Computed properties of Mg6ZnCd3O10 (Pm)

Mg6ZnCd3O10 was modelled from Mg3Zn2O5 (R-3m; itself made from MgO by substitution) by replacing 75% of the Zn by Cd in an ordered pattern.

Method
PBE: plane-wave DFT (GPAW), gave the structure
HSE06: hybrid DFT (VASP), at the PBE geometry
SevenNet-0: machine-learned potential, relaxed for itself

Computing times, on virtual CPUs of a shared server
Method | k-points | One run
PBE (GPAW) | 6×4×2 | 4.5 min on 8 CPUs
HSE06 (VASP) | 4×2×1 | not given
SevenNet-0 | n/a | under 1 s on 1 CPU
One run is the wall time to compute the 20-atom cell from scratch, at fixed geometry with those k-points, plus any analysis of its bands, orbitals and charges, which differs between methods.

Structure
The crystal is monoclinic (Pm). Its primitive cell in extended XYZ format, in Å:
20
Lattice="-1.5571 -2.697 0 4.6808 -2.7024 -0.0009 -1.5621 0.9019 12.8904" pbc="T T T"
O 3.117 -1.8 8.77
O -0.001 -1.797 8.769
O 3.111 -3.594 6.386
O 1.568 -0.905 6.404
O 0.054 -0.031 4.046
O 1.504 -2.666 3.968
O 3.064 -1.769 1.213
O 0.06 -1.833 1.288
O -0.009 0.005 11.788
O 1.571 -2.705 11.815
Mg -0.002 0.001 7.609
Mg 1.558 -2.698 7.615
Mg 3.11 -1.796 5.183
Mg 0.009 -1.803 5.178
Mg 0.01 -0.006 0.071
Mg 1.556 -2.696 0.073
Cd -1.562 -0.896 10.28
Cd 1.56 -0.901 10.292
Cd 3.123 -3.601 2.628
Zn 1.562 -0.902 2.627

Properties
Band gap (eV): PBE gives 1.79, HSE06 gives 3.29
Formation energy (eV/atom): PBE gives −1.989, SevenNet-0 gives −2.040
Volume per atom (Å³): PBE gives 10.85, SevenNet-0 gives 10.92
Bulk modulus (GPa): SevenNet-0 gives 149

In PBE the gap is direct in this ordered cell; the valence edge is mainly O p.

Stability
At 0 K, SevenNet-0 finds no imaginary vibration in a supercell of 80 atoms. Its PBE energy of mixing from Mg3Zn2O5 and Mg3Cd2O5 in the R-3m structure is +12 meV/atom.